Sc4Al2O (I4/mmm)

Sc4Al2O was derived from Sc4Ga2O (I4/mmm) by replacing Ga by Al.

Method
The geometry is from r2SCAN (VASP, 520 eV cutoff) under symmetry constraints. Single-point runs followed with OFR2 (VASP). Values from PBEsol (VASP) and the machine-learned potential MACE-MPA-0 follow a separate relaxation.

Computing times, on virtual CPUs of a shared Intel Xeon server
Method | k-points | One run
r2SCAN (VASP) | 10×10×10 | 1.8 min on 6 CPUs
PBEsol (VASP) | 10×10×10 | 2.1 min on 2 CPUs
OFR2 (VASP) | 10×10×10 | 4.8 min on 2 CPUs
MACE-MPA-0 | n/a | under 1 s on 1 CPU
One run is the wall time to compute the 7-atom cell from scratch, at fixed geometry with those k-points, plus any analysis of its bands, orbitals and charges, which differs between methods.

OFR2 is an orbital-free form of r2SCAN, made for metals, which takes the density's Laplacian in place of the kinetic energy density. The density of states is a broadened average over interpolated bands, and can be 20% or more from the value at the Fermi level itself. A review of the runs doubts the density of states, as the average over energy may be far from the value at the Fermi level itself, and can even change the other way.

Properties
Method | Formation energy (eV/atom) | Volume per atom (Å³) | Density of states at E_F (states/eV per atom)
r2SCAN | −1.158 | 19.48 | 0.37
PBEsol | −1.087 | 18.93 | 0.54
MACE-MPA-0 | n/a | 19.21 | n/a
OFR2 | n/a | n/a | 0.47

It has no band gap in r2SCAN, and the states at the Fermi level are mainly Sc d.

Stability
At 0 K, MACE-MPA-0 finds almost no stiffness against one strain.

Structure
The crystal is tetragonal (I4/mmm). Its primitive cell in extended XYZ format, in Å:
7
Lattice="0 -4.2684 0 -4.2684 0 0 2.1342 -2.1342 -7.4846" pbc="T T T"
O 0 0 0
Sc 0 -2.134 0
Sc -2.134 0 0
Sc -2.134 -2.134 -5.06
Sc 0 -4.268 -2.425
Al -2.134 -2.134 -2.074
Al 0 -4.268 -5.411